Computed properties of Sr3HfVO7 (I4mm)

This crystal was modelled from Sr3HfTiO7 (I4mm; itself made from Sr3Ti2O7 by substitution) by replacing Ti by V.

How was it computed?
The geometry is from PBEsol (VASP, 520 eV cutoff) under symmetry constraints. Single-point runs followed with r2SCAN (VASP). Values from the machine-learned potential CHGNet 0.3.0 follow a separate relaxation.

Computing times, on virtual CPUs of a shared server
Method | k-points | One run
PBEsol (VASP) | 8×8×8 | 3.2 min on 12 CPUs
r2SCAN (VASP) | 8×8×8 | 11 min on 12 CPUs
CHGNet 0.3.0 | n/a | under 1 s on 1 CPU
One run is the wall time to compute the 12-atom cell from scratch, at fixed geometry with those k-points, plus any analysis of its bands, orbitals and charges, which differs between methods.

A machine-learned potential finds that this structure, once disturbed, distorts and gains at least 11 meV per atom. PBEsol often misses the gap of magnetic compounds like this one. The spins were started parallel, and another order may lie lower.

Where are the atoms?
The crystal is tetragonal (I4mm). Its primitive cell in extended XYZ format, in Å:
12
Lattice="0 2.813 -2.813 0 2.813 2.813 10.1699 0 -2.813" pbc="T T T"
O 1.954 1.407 -1.407
O 4.063 2.813 -2.813
O 10.061 2.813 0
O 8.19 1.407 -1.407
O 8.19 4.22 -1.407
O 1.954 4.22 -1.407
O 6.269 2.813 0
V 8.158 2.813 0
Sr 3.835 2.813 0
Sr 10.034 2.813 -2.813
Sr 6.494 2.813 -2.813
Hf 1.986 2.813 -2.813

What is known of its stability?
At 0 K, CHGNet 0.3.0 finds it unstable, with imaginary vibration in a supercell of 48 atoms (down to 114i cm⁻¹).

What does the calculation predict?
Property | Method and value
Formation energy (eV/atom) | PBEsol gives −3.094
Spin moment per atom (μB) | PBEsol gives 0.06, r2SCAN gives 0.08
Volume per atom (Å³) | PBEsol gives 13.41, CHGNet 0.3.0 gives 14.12
Bulk modulus (GPa) | CHGNet 0.3.0 gives 126

It has no band gap in PBEsol, and the states at the Fermi level are mainly V d.